Relaxed structures from a DFT study of B on Al's site in Al2O3 (R-3c)

They can include metastable forms and reference structures, such as a clean host or a free molecule. Learned potentials proposed many of the starting structures, and made any amorphous part.

A periodic cell (Al75BO114, charge -2), relaxed in r2SCAN:
190
Lattice="7.1392 9.6176 4.3319 11.8987 -1.3739 -4.3319 -4.7595 10.9915 -4.3319" pbc="T T T"
B 7.14 9.617 -8.118
O 7.819 8.244 -7.655
O 5.609 9.716 -7.654
O 7.99 10.893 -7.655
Al 7.111 7.021 -6.252
Al 4.908 10.939 -6.253
Al 9.402 10.891 -6.252
O 8.781 4.249 -5.43
O 6.217 5.511 -5.43
O 10.97 5.513 -5.421
O 4.02 6.751 -5.405
O 8.786 6.777 -5.436
O 11.183 8.349 -5.405
O 1.67 8.353 -5.42
O 3.857 9.612 -5.437
O 1.669 10.881 -5.429
O 11.157 10.872 -5.43
O 4.045 12.471 -5.43
O 8.777 12.464 -5.436
O 10.968 13.724 -5.43
O 6.217 13.754 -5.404
O 8.779 14.988 -5.42
O 6.361 8.285 -5.291
O 8.683 9.609 -5.291
O 6.376 10.959 -5.29
Al 7.131 4.141 -4.593
Al 11.892 4.141 -4.579
Al 0.02 8.24 -4.579
Al 11.886 12.349 -4.593
Al 2.402 12.364 -4.593
Al 9.506 16.472 -4.579
Al 4.762 8.243 -4.545
Al 9.519 8.246 -4.545
Al 7.138 12.364 -4.545
Al 7.14 9.617 -4.278
Al 11.877 1.388 -4.136
Al 4.763 5.503 -4.094
Al 9.51 5.504 -4.102
Al -2.357 9.629 -4.136
Al 2.392 9.622 -4.102
Al 11.891 9.617 -4.095
Al 4.764 13.733 -4.094
Al 9.517 13.727 -4.102
Al 11.897 17.835 -4.136
O 8.101 -0.014 -3.276
O 10.257 1.267 -3.259
O 12.617 2.848 -3.261
O 7.874 2.865 -3.259
O 5.683 4.12 -3.259
O 10.433 4.125 -3.251
O 3.104 5.382 -3.251
O 7.864 5.39 -3.258
O 12.627 5.38 -3.253
O 0.727 6.984 -3.253
O 10.254 6.97 -3.251
O 3.289 8.244 -3.251
O 12.825 8.241 -3.251
O -1.461 8.258 -3.26
O 0.736 9.512 -3.252
O -1.651 11.093 -3.259
O 3.117 11.104 -3.258
O 12.629 11.105 -3.26
O 0.925 12.358 -3.26
O 10.439 12.359 -3.257
O -1.683 13.599 -3.275
O 3.107 13.628 -3.259
O 7.876 13.639 -3.251
O 12.62 13.63 -3.259
O 5.489 15.23 -3.251
O 10.249 15.217 -3.251
O 14.999 15.267 -3.275
O 8.066 16.489 -3.253
O 12.812 16.493 -3.259
O 10.262 17.746 -3.26
O 5.459 6.952 -3.196
O 8.074 8.24 -3.225
O 5.479 9.498 -3.225
O 10.289 9.495 -3.195
O 7.866 11.116 -3.224
O 5.672 12.406 -3.196
Al 4.771 2.746 -2.414
Al 9.52 2.73 -2.401
Al 14.265 2.71 -2.413
Al -2.406 6.901 -2.413
Al 2.382 6.873 -2.408
Al 7.136 6.892 -2.412
Al 11.895 6.87 -2.409
Al -0.015 10.999 -2.402
Al 4.781 10.984 -2.413
Al 9.502 10.978 -2.411
Al 14.275 11.003 -2.414
Al 2.372 15.105 -2.414
Al 7.141 15.11 -2.408
Al 11.913 15.123 -2.402
Al 9.56 19.243 -2.413
Al 4.778 -0.014 -1.942
Al 2.374 4.118 -1.933
Al 7.147 4.128 -1.938
Al 11.892 4.113 -1.93
Al 14.285 8.241 -1.933
Al -0.004 8.254 -1.93
Al 4.777 8.255 -1.918
Al 9.501 8.253 -1.918
Al 7.141 12.345 -1.918
Al 2.382 12.355 -1.938
Al 11.89 12.369 -1.938
Al 16.661 12.388 -1.942
Al -0.02 16.479 -1.942
Al 4.759 16.494 -1.933
Al 9.53 16.486 -1.93
O 4.066 1.489 -1.096
O 1.451 2.749 -1.092
O 6.23 2.751 -1.093
O 4.03 4.006 -1.093
O 8.791 4.011 -1.087
O -0.729 4.078 -1.107
O 1.648 5.608 -1.091
O 6.417 5.595 -1.087
O 11.176 5.603 -1.085
O 15.871 5.573 -1.107
O 3.826 6.871 -1.083
O 8.604 6.857 -1.082
O 13.357 6.866 -1.091
O 1.644 8.13 -1.086
O 6.413 8.13 -1.055
O 11.175 8.121 -1.083
O 15.932 8.126 -1.092
O 4.016 9.729 -1.082
O 8.791 9.732 -1.055
O 13.554 9.731 -1.093
O 1.458 10.991 -1.087
O 6.214 10.991 -1.055
O 10.985 11.003 -1.087
O 15.715 11.02 -1.096
O 4.017 12.255 -1.087
O 8.798 12.267 -1.082
O 13.54 12.264 -1.093
O 1.647 13.838 -1.093
O 6.418 13.861 -1.083
O 11.17 13.851 -1.087
O 3.834 15.116 -1.093
O 8.598 15.121 -1.085
O 1.637 16.344 -1.096
O 6.413 16.378 -1.091
O 4.035 17.978 -1.092
O 6.276 19.201 -1.107
Al 2.41 1.379 -0.264
Al 4.761 5.489 -0.258
Al 11.904 9.622 -0.258
Al 16.639 9.641 -0.264
Al 4.754 13.742 -0.258
Al 2.369 17.833 -0.264
Al 9.522 5.492 -0.246
Al 2.375 9.617 -0.246
Al 9.521 13.744 -0.246
Al 7.14 9.617 -0.128
Al 4.758 2.734 0.235
Al 2.38 6.859 0.234
Al 7.14 6.873 0.239
Al 11.908 6.875 0.235
Al 4.762 10.99 0.237
Al 9.516 10.99 0.239
Al 14.291 10.997 0.235
Al 2.369 15.122 0.235
Al 7.13 15.119 0.234
O 5.461 6.72 1.041
O 10.489 9.613 1.041
O 5.469 12.521 1.04
O 5.478 4.212 1.076
O 3.283 5.467 1.068
O 8.059 5.49 1.082
O 10.257 6.754 1.073
O 3.1 8.349 1.072
O 7.878 8.329 1.086
O 12.662 8.353 1.068
O 5.655 9.622 1.086
O 3.105 10.886 1.082
O 7.885 10.901 1.086
O 12.651 10.882 1.076
O 10.255 12.477 1.082
O 8.06 13.75 1.073
O 3.289 13.76 1.076
O 5.473 15.033 1.068
Al 4.767 8.229 1.876
Al 9.528 8.258 1.876
Al 7.123 12.366 1.876
Al 7.139 9.618 2.789
O 6.12 8.047 3.134
O 9.01 9.52 3.134
O 6.288 11.286 3.134

A periodic cell (Al75BO114, charge -1, atomic moments summing to 0.6 μB), relaxed in r2SCAN:
190
Lattice="7.1392 9.6176 4.3319 11.8987 -1.3739 -4.3319 -4.7595 10.9915 -4.3319" pbc="T T T"
B 7.14 9.618 -7.941
O 7.805 8.287 -7.661
O 5.655 9.707 -7.661
O 7.959 10.86 -7.663
Al 7.107 6.997 -6.233
Al 9.429 10.901 -6.233
Al 4.886 10.958 -6.234
O 8.782 4.248 -5.43
O 6.216 5.505 -5.429
O 10.97 5.507 -5.42
O 4.02 6.75 -5.408
O 8.787 6.78 -5.437
O 11.182 8.349 -5.408
O 1.664 8.357 -5.422
O 3.858 9.612 -5.437
O 1.667 10.882 -5.43
O 11.161 10.875 -5.428
O 4.04 12.475 -5.428
O 8.774 12.463 -5.438
O 10.971 13.726 -5.43
O 6.216 13.753 -5.408
O 8.785 14.992 -5.422
O 6.363 8.286 -5.298
O 8.682 9.613 -5.299
O 6.374 10.957 -5.298
Al 7.134 4.135 -4.588
Al 11.889 4.133 -4.575
Al 0.015 8.247 -4.575
Al 2.394 12.366 -4.587
Al 11.892 12.354 -4.588
Al 9.515 16.474 -4.575
Al 4.762 8.24 -4.548
Al 9.521 8.25 -4.548
Al 7.136 12.366 -4.548
Al 7.141 9.618 -4.277
Al 11.88 1.386 -4.125
Al 4.761 5.501 -4.093
Al 9.51 5.501 -4.099
Al -2.359 9.629 -4.125
Al 2.388 9.623 -4.099
Al 11.896 9.617 -4.094
Al 4.764 13.738 -4.092
Al 9.52 13.73 -4.1
Al 11.899 17.839 -4.125
O 8.117 -0.022 -3.272
O 10.257 1.257 -3.261
O 12.619 2.841 -3.257
O 7.873 2.859 -3.258
O 5.683 4.121 -3.257
O 10.435 4.12 -3.254
O 7.864 5.388 -3.255
O 12.628 5.378 -3.251
O 0.723 6.984 -3.251
O -1.468 8.262 -3.258
O 0.73 9.515 -3.255
O -1.659 11.099 -3.262
O 3.114 11.106 -3.255
O 12.63 11.105 -3.257
O 0.919 12.361 -3.256
O 10.441 12.361 -3.256
O -1.698 13.591 -3.269
O 3.107 13.628 -3.257
O 12.626 13.633 -3.257
O 10.253 15.22 -3.254
O 15 15.285 -3.272
O 8.067 16.491 -3.251
O 12.822 16.498 -3.261
O 10.269 17.752 -3.258
O 3.105 5.381 -3.249
O 5.459 6.953 -3.2
O 10.254 6.969 -3.249
O 3.287 8.246 -3.249
O 8.074 8.24 -3.228
O 12.827 8.243 -3.25
O 5.479 9.498 -3.228
O 10.287 9.496 -3.201
O 7.866 11.116 -3.227
O 5.673 12.406 -3.199
O 7.878 13.641 -3.249
O 5.488 15.232 -3.249
Al 4.77 2.747 -2.414
Al 9.518 2.736 -2.401
Al 14.266 2.715 -2.409
Al -2.402 6.899 -2.411
Al 2.379 6.871 -2.409
Al 7.136 6.889 -2.421
Al 11.9 6.869 -2.408
Al -0.011 10.997 -2.401
Al 4.778 10.986 -2.421
Al 9.506 10.981 -2.417
Al 14.275 11 -2.415
Al 2.375 15.107 -2.415
Al 7.14 15.114 -2.408
Al 11.911 15.119 -2.4
Al 9.556 19.242 -2.411
Al 4.778 -0.007 -1.94
Al 2.376 4.121 -1.931
Al 7.143 4.126 -1.934
Al 11.893 4.116 -1.927
Al 9.51 8.248 -1.923
Al 14.282 8.241 -1.931
Al -0.002 8.252 -1.929
Al 4.767 8.252 -1.925
Al 2.381 12.361 -1.933
Al 7.144 12.355 -1.925
Al 11.894 12.367 -1.934
Al 16.656 12.386 -1.941
Al -0.016 16.476 -1.941
Al 4.761 16.491 -1.931
Al 9.527 16.486 -1.928
O 4.051 1.485 -1.096
O 1.449 2.745 -1.085
O 6.222 2.748 -1.091
O -0.732 4.039 -1.099
O 4.026 4.003 -1.085
O 8.788 4.014 -1.085
O 1.643 5.606 -1.085
O 6.415 5.599 -1.081
O 11.176 5.607 -1.084
O 15.907 5.591 -1.098
O 3.826 6.87 -1.08
O 8.602 6.863 -1.078
O 13.363 6.864 -1.086
O 1.646 8.128 -1.083
O 6.41 8.13 -1.068
O 11.176 8.123 -1.08
O 15.937 8.127 -1.086
O 4.024 9.73 -1.078
O 8.793 9.732 -1.066
O 13.559 9.73 -1.086
O 1.462 10.991 -1.085
O 6.216 10.992 -1.067
O 10.982 11 -1.081
O 15.729 11.01 -1.096
O 4.022 12.255 -1.082
O 8.794 12.261 -1.075
O 13.547 12.258 -1.091
O 1.649 13.848 -1.091
O 11.168 13.848 -1.084
O 6.417 13.86 -1.08
O 3.833 15.122 -1.086
O 8.596 15.12 -1.083
O 1.64 16.361 -1.096
O 6.413 16.385 -1.086
O 4.032 17.982 -1.086
O 6.244 19.224 -1.099
Al 2.405 1.374 -0.269
Al 4.758 5.492 -0.254
Al 11.904 9.619 -0.254
Al 16.646 9.64 -0.269
Al 4.757 13.744 -0.255
Al 2.367 17.84 -0.269
Al 9.522 5.494 -0.244
Al 2.377 9.616 -0.244
Al 7.14 9.617 -0.218
Al 9.519 13.744 -0.243
Al 4.752 2.737 0.24
Al 2.379 6.862 0.237
Al 7.139 6.871 0.232
Al 11.907 6.874 0.237
Al 4.76 10.992 0.233
Al 9.519 10.992 0.236
Al 14.292 10.991 0.238
Al 2.375 15.126 0.239
Al 7.132 15.118 0.237
O 5.477 4.219 1.079
O 3.289 5.474 1.076
O 8.058 5.498 1.085
O 5.475 6.737 1.061
O 10.254 6.759 1.078
O 3.107 8.351 1.079
O 7.867 8.352 1.091
O 12.654 8.356 1.076
O 5.68 9.621 1.09
O 10.467 9.617 1.062
O 3.111 10.883 1.085
O 7.871 10.881 1.091
O 12.647 10.877 1.078
O 5.476 12.5 1.061
O 10.25 12.475 1.085
O 8.058 13.745 1.08
O 3.295 13.758 1.078
O 5.475 15.025 1.075
Al 4.76 8.231 1.895
Al 9.531 8.251 1.896
Al 7.128 12.373 1.896
Al 7.139 9.618 2.491
O 6.178 8.157 3.177
O 8.885 9.516 3.177
O 6.355 11.181 3.177

A periodic cell (Al31BO48, charge -1, atomic moments summing to 0.6 μB), relaxed in r2SCAN:
80
Lattice="-4.7595 -8.2436 0 -9.5189 0 0 -4.7595 -2.7479 -8.6638" pbc="T T T"
Al -14.272 -8.261 -8.41
Al -9.52 -8.271 -8.449
Al -11.897 -4.127 -8.449
Al -7.121 -4.143 -8.449
O -8.676 -9.769 -7.666
O -13.618 -4.111 -7.664
O -6.243 -2.661 -7.664
O -13.304 -9.651 -7.59
O -15.96 -8.404 -7.59
O -11.153 -8.37 -7.59
O -8.789 -6.79 -7.585
O -13.554 -6.726 -7.589
O -10.983 -5.503 -7.586
O -6.218 -5.508 -7.589
O -8.768 -4.246 -7.585
O -11.167 -2.663 -7.589
B -4.756 -2.768 -7.323
Al -11.907 -6.884 -6.733
Al -7.132 -6.904 -6.733
Al -9.501 -2.756 -6.734
Al -9.513 -5.514 -6.255
Al -16.73 -9.714 -6.239
Al -11.784 -9.662 -6.237
Al -14.304 -5.407 -6.236
O -14.991 -9.753 -5.439
O -7.882 -8.165 -5.435
O -12.624 -8.14 -5.439
O -15.203 -6.895 -5.44
O -10.442 -6.868 -5.41
O -12.624 -5.604 -5.437
O -7.877 -5.643 -5.409
O -10.222 -4.033 -5.411
O -8.034 -2.775 -5.437
O -10.322 -9.647 -5.257
O -5.531 -4.15 -5.256
O -12.685 -2.747 -5.257
Al -14.273 -8.262 -4.617
Al -9.52 -8.251 -4.545
Al -7.142 -4.151 -4.545
Al -11.877 -4.141 -4.548
Al -4.751 -2.767 -4.303
Al -11.899 -6.885 -4.1
Al -7.134 -6.893 -4.1
Al -9.507 -2.762 -4.1
O -6.212 -8.275 -3.275
O -13.556 -6.99 -3.276
O -8.773 -1.273 -3.276
O -10.983 -8.207 -3.196
O -8.78 -6.99 -3.245
O -11.16 -5.409 -3.247
O -6.445 -5.439 -3.197
O -8.603 -4.14 -3.245
O -3.819 -4.142 -3.227
O -11.11 -2.893 -3.197
O -6.416 -2.889 -3.227
O -4.029 -1.265 -3.227
Al -9.514 -5.514 -2.399
Al -4.762 -5.496 -2.439
Al -7.115 -1.393 -2.439
Al -2.384 -1.408 -2.438
Al -14.272 -8.261 -1.966
Al -9.505 -8.273 -1.929
Al -11.909 -4.139 -1.931
Al -7.128 -4.128 -1.93
O -12.617 -8.373 -1.118
O -7.852 -8.367 -1.079
O -10.223 -6.782 -1.07
O -5.487 -6.774 -1.118
O -12.814 -5.525 -1.08
O -8.063 -5.494 -1.07
O -10.257 -4.268 -1.071
O -5.484 -4.252 -1.074
O -7.873 -2.651 -1.078
O -3.103 -2.655 -1.076
O -10.435 -1.395 -1.117
O -5.676 -1.393 -1.077
Al -11.881 -6.902 -0.265
Al -7.127 -6.868 -0.266
Al -9.534 -2.77 -0.266
Al -4.753 -2.766 -0.245

A periodic cell (Al31BO48, charge +3, net moment 1 μB), relaxed in HSE06:
80
Lattice="-4.7595 -8.2436 0 -9.5189 0 0 -4.7595 -2.7479 -8.6638" pbc="T T T"
Al -9.651 -8.075 -8.55
Al -7.113 -4.185 -8.467
Al -14.261 -8.232 -8.434
Al -11.881 -4.101 -8.418
O -13.339 -9.617 -7.598
O -16.012 -8.407 -7.61
O -11.174 -8.316 -7.582
O -13.541 -6.771 -7.582
O -8.809 -6.763 -7.607
O -10.949 -5.465 -7.592
O -6.189 -5.512 -7.579
O -8.748 -4.218 -7.594
O -11.24 -2.567 -7.575
O -6.37 -2.544 -7.538
O -13.463 -4.281 -7.425
O -9.787 -10.445 -7.209
Al -7.172 -6.882 -6.768
Al -11.869 -6.828 -6.731
Al -9.487 -2.756 -6.748
B -4.411 -3.331 -6.454
Al -14.273 -5.646 -6.251
Al -9.51 -5.477 -6.261
Al -16.515 -9.612 -6.185
Al -11.95 -9.545 -6.236
O -12.89 -2.765 -5.55
O -7.9 -8.197 -5.496
O -5.359 -3.988 -5.509
O -14.942 -9.73 -5.395
O -12.631 -8.098 -5.401
O -15.222 -6.931 -5.418
O -10.427 -6.834 -5.411
O -12.622 -5.621 -5.395
O -7.842 -5.618 -5.441
O -10.243 -3.985 -5.434
O -8.03 -2.74 -5.442
O -10.349 -9.63 -5.258
Al -9.475 -8.145 -4.553
Al -11.861 -4.16 -4.551
Al -7.135 -4.11 -4.607
Al -14.249 -8.24 -4.522
Al -11.89 -6.863 -4.086
Al -7.097 -6.846 -4.089
Al -9.492 -2.733 -4.079
Al -4.749 -2.708 -4.032
O -8.742 -6.967 -3.265
O -6.377 -5.339 -3.309
O -8.576 -4.103 -3.267
O -3.813 -4.101 -3.268
O -11.168 -2.847 -3.284
O -6.404 -2.837 -3.279
O -3.991 -1.242 -3.258
O -10.953 -8.228 -3.244
O -6.2 -8.227 -3.238
O -13.536 -6.972 -3.229
O -11.164 -5.379 -3.228
O -8.775 -1.242 -3.223
Al -4.751 -5.478 -2.472
Al -9.487 -5.476 -2.436
Al -2.342 -1.365 -2.421
Al -7.129 -1.35 -2.408
Al -7.147 -4.072 -1.955
Al -14.273 -8.213 -1.889
Al -9.46 -8.249 -1.935
Al -11.891 -4.115 -1.917
O -7.822 -8.353 -1.061
O -10.163 -6.748 -1.115
O -5.492 -6.707 -1.054
O -8.045 -5.449 -1.109
O -10.247 -4.244 -1.081
O -5.484 -4.161 -1.147
O -7.863 -2.594 -1.064
O -3.093 -2.629 -1.094
O -5.681 -1.325 -1.083
O -12.644 -8.307 -1.014
O -12.847 -5.512 -1.031
O -10.411 -1.361 -1.038
Al -11.765 -6.853 -0.383
Al -7.169 -6.811 -0.292
Al -9.513 -2.775 -0.257
Al -4.754 -2.682 -0.258

A periodic cell (Al31BO48), relaxed in HSE06:
80
Lattice="-4.7595 -8.2436 0 -9.5189 0 0 -4.7595 -2.7479 -8.6638" pbc="T T T"
Al -9.549 -8.236 -8.45
Al -7.13 -4.152 -8.451
Al -11.877 -4.1 -8.451
Al -14.278 -8.243 -8.406
O -8.758 -9.8 -7.626
O -13.291 -9.636 -7.586
O -15.977 -8.401 -7.586
O -11.172 -8.36 -7.585
O -8.802 -6.777 -7.582
O -13.566 -6.691 -7.586
O -10.987 -5.476 -7.582
O -6.21 -5.495 -7.586
O -8.766 -4.233 -7.582
O -13.626 -4.001 -7.626
O -6.171 -2.684 -7.625
B -4.759 -2.747 -7.551
O -11.173 -2.63 -7.586
Al -11.914 -6.85 -6.732
Al -7.148 -6.894 -6.732
Al -9.493 -2.744 -6.732
Al -16.695 -9.701 -6.2
Al -11.809 -9.609 -6.201
Al -9.519 -5.496 -6.243
Al -14.332 -5.423 -6.201
O -14.986 -9.737 -5.432
O -7.886 -8.158 -5.441
O -12.632 -8.112 -5.432
O -15.217 -6.885 -5.432
O -10.454 -6.853 -5.411
O -12.639 -5.581 -5.44
O -7.876 -5.63 -5.41
O -10.226 -4.008 -5.41
O -8.031 -2.752 -5.439
O -10.293 -9.659 -5.299
O -5.528 -4.087 -5.298
O -12.736 -2.745 -5.299
Al -14.279 -8.244 -4.605
Al -9.526 -8.241 -4.555
Al -11.891 -4.117 -4.555
Al -7.138 -4.131 -4.555
Al -4.759 -2.749 -4.254
Al -11.901 -6.863 -4.093
Al -7.143 -6.876 -4.093
Al -9.512 -2.749 -4.093
O -6.217 -8.259 -3.269
O -13.561 -6.974 -3.268
O -8.777 -1.254 -3.269
O -10.983 -8.202 -3.21
O -8.781 -6.979 -3.24
O -11.173 -5.391 -3.241
O -6.444 -5.411 -3.21
O -8.602 -4.116 -3.24
O -3.827 -4.129 -3.224
O -11.129 -2.873 -3.209
O -6.421 -2.865 -3.224
O -4.03 -1.25 -3.223
Al -9.519 -5.496 -2.41
Al -4.774 -5.483 -2.438
Al -7.119 -1.369 -2.438
Al -2.384 -1.394 -2.438
Al -14.279 -8.244 -1.977
Al -9.5 -8.257 -1.93
Al -11.919 -4.132 -1.931
Al -7.137 -4.099 -1.93
O -7.84 -8.354 -1.054
O -12.623 -8.342 -1.106
O -10.212 -6.765 -1.071
O -5.503 -6.763 -1.105
O -12.833 -5.521 -1.054
O -8.074 -5.462 -1.071
O -10.27 -4.262 -1.071
O -5.493 -4.235 -1.073
O -7.884 -2.614 -1.054
O -3.105 -2.642 -1.073
O -10.43 -1.385 -1.105
O -5.679 -1.369 -1.073
Al -11.855 -6.882 -0.278
Al -7.151 -6.826 -0.278
Al -9.551 -2.781 -0.278
Al -4.759 -2.748 -0.243

A periodic cell (Al31BO48, charge -1, net moment 1 μB), relaxed in HSE06:
80
Lattice="-4.7595 -8.2436 0 -9.5189 0 0 -4.7595 -2.7479 -8.6638" pbc="T T T"
Al -14.278 -8.244 -8.399
Al -9.537 -8.235 -8.446
Al -11.881 -4.11 -8.446
Al -7.137 -4.143 -8.446
B -4.759 -2.748 -7.925
O -8.699 -9.757 -7.649
O -13.307 -9.632 -7.582
O -15.965 -8.39 -7.582
O -11.167 -8.351 -7.578
O -8.796 -6.773 -7.573
O -13.562 -6.707 -7.581
O -10.986 -5.483 -7.573
O -6.221 -5.497 -7.578
O -8.773 -4.23 -7.573
O -13.618 -4.075 -7.649
O -6.238 -2.655 -7.649
O -11.168 -2.639 -7.578
Al -11.919 -6.864 -6.718
Al -7.134 -6.891 -6.718
Al -9.503 -2.734 -6.718
Al -16.739 -9.71 -6.221
Al -11.778 -9.641 -6.22
Al -9.519 -5.496 -6.243
Al -14.318 -5.381 -6.221
O -15.002 -9.735 -5.417
O -7.882 -8.151 -5.429
O -12.627 -8.127 -5.418
O -15.206 -6.873 -5.418
O -10.451 -6.85 -5.404
O -12.635 -5.589 -5.429
O -7.88 -5.627 -5.404
O -10.226 -4.013 -5.405
O -8.039 -2.751 -5.429
O -10.285 -9.649 -5.292
O -5.54 -4.085 -5.292
O -12.732 -2.757 -5.293
Al -14.278 -8.244 -4.558
Al -9.524 -8.237 -4.549
Al -11.89 -4.121 -4.549
Al -7.143 -4.13 -4.549
Al -4.759 -2.749 -4.278
Al -11.907 -6.87 -4.084
Al -7.134 -6.877 -4.085
Al -9.515 -2.741 -4.084
O -6.216 -8.251 -3.246
O -10.969 -8.204 -3.214
O -13.555 -6.978 -3.245
O -8.779 -6.973 -3.237
O -11.169 -5.395 -3.237
O -6.449 -5.397 -3.214
O -8.608 -4.117 -3.237
O -3.83 -4.13 -3.227
O -11.138 -2.885 -3.214
O -6.42 -2.861 -3.227
O -8.784 -1.258 -3.246
O -4.027 -1.252 -3.227
Al -9.519 -5.496 -2.397
Al -4.775 -5.481 -2.439
Al -7.118 -1.368 -2.44
Al -2.385 -1.396 -2.439
Al -9.503 -8.258 -1.927
Al -11.919 -4.128 -1.927
Al -7.133 -4.1 -1.927
Al -14.278 -8.244 -1.827
O -7.852 -8.354 -1.065
O -12.538 -8.348 -1.137
O -10.216 -6.763 -1.065
O -5.54 -6.686 -1.137
O -12.826 -5.51 -1.065
O -8.074 -5.465 -1.065
O -10.267 -4.261 -1.065
O -5.492 -4.217 -1.07
O -7.877 -2.625 -1.065
O -3.122 -2.65 -1.07
O -10.478 -1.455 -1.137
O -5.664 -1.379 -1.07
Al -11.866 -6.873 -0.257
Al -7.152 -6.84 -0.257
Al -9.538 -2.774 -0.257
Al -4.759 -2.748 -0.237

A periodic cell (Al31BO48, charge -2), relaxed in HSE06:
80
Lattice="-4.7595 -8.2436 0 -9.5189 0 0 -4.7595 -2.7479 -8.6638" pbc="T T T"
Al -9.538 -8.233 -8.451
Al -11.88 -4.111 -8.451
Al -7.139 -4.144 -8.451
Al -14.278 -8.244 -8.399
B -4.759 -2.747 -8.1
O -8.666 -9.724 -7.642
O -13.319 -9.625 -7.58
O -15.954 -8.382 -7.58
O -11.168 -8.343 -7.569
O -8.794 -6.771 -7.57
O -13.561 -6.722 -7.58
O -10.986 -5.486 -7.57
O -6.227 -5.5 -7.57
O -8.776 -4.229 -7.569
O -13.608 -4.117 -7.642
O -11.161 -2.642 -7.571
O -6.282 -2.643 -7.642
Al -11.924 -6.867 -6.709
Al -7.128 -6.893 -6.71
Al -9.504 -2.727 -6.709
Al -16.753 -9.714 -6.232
Al -11.769 -9.651 -6.232
Al -9.519 -5.496 -6.249
Al -14.313 -5.367 -6.232
O -15.005 -9.733 -5.407
O -12.626 -8.131 -5.408
O -7.885 -8.149 -5.434
O -15.204 -6.87 -5.408
O -10.448 -6.847 -5.405
O -12.632 -5.587 -5.433
O -7.884 -5.627 -5.405
O -10.224 -4.017 -5.406
O -8.04 -2.755 -5.433
O -10.278 -9.649 -5.297
O -5.543 -4.079 -5.297
O -12.735 -2.763 -5.298
Al -9.522 -8.234 -4.551
Al -11.888 -4.124 -4.551
Al -7.146 -4.13 -4.551
Al -14.278 -8.243 -4.481
Al -4.759 -2.749 -4.286
Al -11.913 -6.872 -4.082
Al -7.129 -6.882 -4.082
Al -9.514 -2.734 -4.083
O -10.947 -8.202 -3.233
O -6.233 -8.247 -3.243
O -13.543 -6.964 -3.243
O -8.777 -6.968 -3.235
O -11.166 -5.4 -3.236
O -6.46 -5.379 -3.233
O -8.613 -4.117 -3.236
O -3.834 -4.13 -3.236
O -11.148 -2.904 -3.233
O -6.418 -2.858 -3.235
O -8.779 -1.274 -3.243
O -4.025 -1.255 -3.235
Al -4.782 -5.487 -2.458
Al -7.12 -1.359 -2.459
Al -2.376 -1.397 -2.459
Al -9.519 -5.496 -2.389
Al -9.499 -8.266 -1.927
Al -11.927 -4.128 -1.927
Al -7.129 -4.095 -1.927
Al -14.277 -8.245 -1.523
O -12.41 -8.345 -1.176
O -5.607 -6.579 -1.177
O -10.539 -1.567 -1.176
O -7.851 -8.356 -1.071
O -10.206 -6.763 -1.063
O -12.829 -5.511 -1.071
O -8.079 -5.458 -1.062
O -10.271 -4.268 -1.062
O -5.494 -4.19 -1.071
O -3.143 -2.666 -1.07
O -7.876 -2.624 -1.072
O -5.64 -1.391 -1.071
Al -11.864 -6.866 -0.248
Al -7.158 -6.842 -0.247
Al -9.532 -2.779 -0.247
Al -4.759 -2.748 -0.235

A periodic cell (Al31BO48, charge +1, net moment 1 μB), relaxed in HSE06:
80
Lattice="-4.7595 -8.2436 0 -9.5189 0 0 -4.7595 -2.7479 -8.6638" pbc="T T T"
Al -11.877 -4.103 -8.454
Al -14.279 -8.232 -8.412
Al -9.542 -8.236 -8.446
Al -7.132 -4.155 -8.449
O -8.792 -9.8 -7.574
O -13.307 -9.644 -7.606
O -15.974 -8.403 -7.594
O -11.174 -8.372 -7.578
O -8.798 -6.777 -7.581
O -13.561 -6.688 -7.593
O -10.984 -5.474 -7.588
O -6.207 -5.489 -7.583
O -8.769 -4.232 -7.585
O -13.628 -3.998 -7.637
B -4.767 -2.757 -7.557
O -6.178 -2.683 -7.594
O -11.19 -2.631 -7.587
Al -7.14 -6.891 -6.741
Al -11.913 -6.837 -6.745
Al -9.517 -2.757 -6.738
Al -11.918 -9.598 -6.286
Al -9.51 -5.492 -6.254
Al -16.695 -9.705 -6.205
Al -14.334 -5.411 -6.203
O -7.886 -8.161 -5.45
O -12.638 -8.112 -5.45
O -8.028 -2.744 -5.451
O -14.989 -9.74 -5.437
O -15.211 -6.88 -5.433
O -10.443 -6.849 -5.415
O -12.636 -5.573 -5.446
O -7.868 -5.627 -5.411
O -10.226 -4.007 -5.418
O -5.511 -4.056 -5.291
O -12.766 -2.727 -5.278
O -10.356 -9.613 -5.234
Al -14.281 -8.247 -4.608
Al -11.878 -4.114 -4.558
Al -7.135 -4.125 -4.565
Al -9.456 -8.147 -4.521
Al -4.719 -2.811 -4.152
Al -11.911 -6.852 -4.121
Al -7.105 -6.855 -4.094
Al -9.509 -2.746 -4.096
O -10.974 -8.256 -3.294
O -6.211 -8.256 -3.272
O -13.552 -6.978 -3.273
O -8.773 -1.256 -3.274
O -8.758 -6.973 -3.236
O -11.164 -5.403 -3.246
O -6.427 -5.398 -3.208
O -8.588 -4.111 -3.249
O -3.813 -4.145 -3.205
O -11.126 -2.882 -3.213
O -6.398 -2.851 -3.233
O -4.024 -1.248 -3.227
Al -9.512 -5.488 -2.414
Al -4.765 -5.5 -2.421
Al -7.13 -1.381 -2.426
Al -2.365 -1.398 -2.436
Al -14.272 -8.249 -1.985
Al -9.473 -8.275 -1.911
Al -11.912 -4.141 -1.921
Al -7.131 -4.101 -1.932
O -7.828 -8.356 -1.055
O -12.61 -8.335 -1.119
O -10.209 -6.78 -1.097
O -5.494 -6.77 -1.103
O -8.072 -5.462 -1.076
O -10.264 -4.266 -1.073
O -5.491 -4.24 -1.071
O -7.879 -2.613 -1.063
O -3.101 -2.643 -1.076
O -10.426 -1.382 -1.105
O -5.677 -1.369 -1.081
O -12.829 -5.532 -1.045
Al -11.835 -6.881 -0.288
Al -7.148 -6.824 -0.311
Al -9.547 -2.778 -0.279
Al -4.756 -2.753 -0.244
